Relaxed structures: NiSi2

The outermost plane of Si on both faces of a (111) film of NiSi2 was replaced by V, Cu or Pt. The film has 9 atoms in its cell. They relaxed, at the in-plane lattice that an earlier step gave it.

A (111) film of NiSi2, about 9 Å thick, relaxed in PBEsol (Quantum ESPRESSO):
9
Lattice="3.8119 0 0 -1.9059 3.3012 0 0 0 20.7811" pbc="T T F"
Si 0 0 6.634
Ni 0 2.201 7.319
Si 1.906 1.1 8.034
Si 0 2.201 9.613
Ni 1.906 1.1 10.391
Si 0 0 11.168
Si 1.906 1.1 12.747
Ni 0 0 13.463
Si 0 2.201 14.147

A (111) film of NiSi2, about 9 Å thick, relaxed in PBE (CP2K):
9
Lattice="3.8119 0 0 -1.9059 3.3012 0 0 0 20.7811" pbc="T T F"
Si 0 0 6.541
Ni 0 2.201 7.262
Si 1.906 1.1 8.01
Si 0 2.201 9.587
Ni 1.906 1.1 10.391
Si 0 0 11.194
Si 1.906 1.1 12.771
Ni 0 0 13.519
Si 0 2.201 14.24

A (111) film of NiSi2, about 9 Å thick, with V for the outermost Si, spin-polarized, relaxed in PBEsol (Quantum ESPRESSO):
9
Lattice="3.8119 0 0 -1.9059 3.3012 0 0 0 20.5135" pbc="T T F"
V 0 0 6.397
Ni 0 2.201 7.212
Si 1.906 1.1 7.869
Si 0 2.201 9.495
Ni 1.906 1.1 10.257
Si 0 0 11.018
Si 1.906 1.1 12.645
Ni 0 0 13.301
V 0 2.201 14.117

A (111) film of NiSi2, about 9 Å thick, with Cu for the outermost Si, relaxed in PBEsol (Quantum ESPRESSO):
9
Lattice="3.8119 0 0 -1.9059 3.3012 0 0 0 20.5135" pbc="T T F"
Cu 0 0 6.622
Ni 0 2.201 7.374
Si 1.906 1.1 7.766
Si 0 2.201 9.562
Ni 1.906 1.1 10.257
Si 0 0 10.952
Si 1.906 1.1 12.747
Ni 0 0 13.14
Cu 0 2.201 13.892

A (111) film of NiSi2, about 9 Å thick, with Pt for the outermost Si, relaxed in PBEsol (Quantum ESPRESSO):
9
Lattice="3.8119 0 0 -1.9059 3.3012 0 0 0 20.5135" pbc="T T F"
Pt 0 0 6.129
Si 1.906 1.1 7.102
Ni 0 2.201 7.42
Si 0 2.201 9.605
Ni 1.906 1.1 10.257
Si 0 0 10.909
Ni 0 0 13.094
Si 1.906 1.1 13.412
Pt 0 2.201 14.384

A (111) film of NiSi2, about 9 Å thick, with Pt for the outermost Si, relaxed in PBE (CP2K):
9
Lattice="3.8119 0 0 -1.9059 3.3012 0 0 0 20.5135" pbc="T T F"
Pt 0 0 5.896
Si 1.906 1.1 6.854
Ni 0 2.201 7.341
Si 0 2.201 9.56
Ni 1.906 1.1 10.257
Si 0 0 10.954
Ni 0 0 13.173
Si 1.906 1.1 13.659
Pt 0 2.201 14.618
